Relaxed structures: SnO2

A uniaxial stress strained SnO2 along [001]. Positive strain is tensile. The atoms and the rest of the lattice relaxed, so that the only stress is the imposed one.

SnO2 (P42/mnm), -0.8% uniaxial strain along [001], relaxed in PBEsol (GPAW):
{"group": "P4_2/mnm", "cell": {"a": 4.776, "c": 3.18}, "sites": [["O", "4f", 0.194, 0.806, 0.5], ["Sn", "2a", 0, 0, 0]]}

SnO2 (P42/mnm), +0.8% uniaxial strain along [001], relaxed in PBEsol (GPAW):
{"group": "P4_2/mnm", "cell": {"a": 4.748, "c": 3.232}, "sites": [["O", "4f", 0.1935, 0.8065, 0.5], ["Sn", "2a", 0, 0, 0]]}

SnO2 (P42/mnm), +1.6% uniaxial strain along [001], relaxed in PBEsol (GPAW):
{"group": "P4_2/mnm", "cell": {"a": 4.734, "c": 3.257}, "sites": [["O", "4f", 0.1932, 0.8068, 0.5], ["Sn", "2a", 0, 0, 0]]}

SnO2 (P42/mnm), +1.6% uniaxial strain along [001], other dimensions held, relaxed in PBEsol (GPAW):
{"group": "P4_2/mnm", "cell": {"a": 4.762, "c": 3.257}, "sites": [["O", "4f", 0.1931, 0.8069, 0.5], ["Sn", "2a", 0, 0, 0]]}
